Relaxed structures: CoNiSi

Hydrostatic pressure was applied to CoNiSi. The atoms and the lattice relaxed at each pressure.

CoNiSi (Pnma), at 5 GPa, relaxed in r2SCAN (VASP):
{"group": "Pnma", "cell": {"a": 4.88, "b": 3.633, "c": 6.946}, "sites": [["Co", "4c", 0.0407, 0.25, 0.7893], ["Ni", "4c", 0.1693, 0.25, 0.4369], ["Si", "4c", 0.2039, 0.25, 0.1106]]}

CoNiSi (Pnma), at 5 GPa, relaxed in PBEsol (VASP):
{"group": "Pnma", "cell": {"a": 4.871, "b": 3.631, "c": 6.942}, "sites": [["Co", "4c", 0.0407, 0.25, 0.7884], ["Ni", "4c", 0.1693, 0.25, 0.4366], ["Si", "4c", 0.2026, 0.25, 0.1099]]}

CoNiSi (Pnma), at 10 GPa, relaxed in r2SCAN (VASP):
{"group": "Pnma", "cell": {"a": 4.838, "b": 3.616, "c": 6.908}, "sites": [["Co", "4c", 0.0412, 0.25, 0.7883], ["Ni", "4c", 0.1696, 0.25, 0.4367], ["Si", "4c", 0.202, 0.25, 0.1099]]}

CoNiSi (Pnma), at 10 GPa, relaxed in PBEsol (VASP):
{"group": "Pnma", "cell": {"a": 4.83, "b": 3.614, "c": 6.903}, "sites": [["Co", "4c", 0.0412, 0.25, 0.7874], ["Ni", "4c", 0.1696, 0.25, 0.4364], ["Si", "4c", 0.2009, 0.25, 0.1092]]}

CoNiSi (Pnma), at 15 GPa, relaxed in r2SCAN (VASP):
{"group": "Pnma", "cell": {"a": 4.802, "b": 3.6, "c": 6.873}, "sites": [["Co", "4c", 0.0416, 0.25, 0.7874], ["Ni", "4c", 0.1698, 0.25, 0.4365], ["Si", "4c", 0.2004, 0.25, 0.1093]]}

CoNiSi (Pnma), at 15 GPa, relaxed in PBEsol (VASP):
{"group": "Pnma", "cell": {"a": 4.796, "b": 3.597, "c": 6.867}, "sites": [["Co", "4c", 0.0415, 0.25, 0.7867], ["Ni", "4c", 0.1697, 0.25, 0.4362], ["Si", "4c", 0.1997, 0.25, 0.1088]]}

CoNiSi (Pnma), at 20 GPa, relaxed in r2SCAN (VASP):
{"group": "Pnma", "cell": {"a": 4.769, "b": 3.585, "c": 6.84}, "sites": [["Co", "4c", 0.0419, 0.25, 0.7866], ["Ni", "4c", 0.1699, 0.25, 0.4363], ["Si", "4c", 0.1991, 0.25, 0.1088]]}

CoNiSi (Pnma), at 20 GPa, relaxed in PBEsol (VASP):
{"group": "Pnma", "cell": {"a": 4.763, "b": 3.582, "c": 6.833}, "sites": [["Co", "4c", 0.0418, 0.25, 0.786], ["Ni", "4c", 0.1698, 0.25, 0.436], ["Si", "4c", 0.1984, 0.25, 0.1083]]}
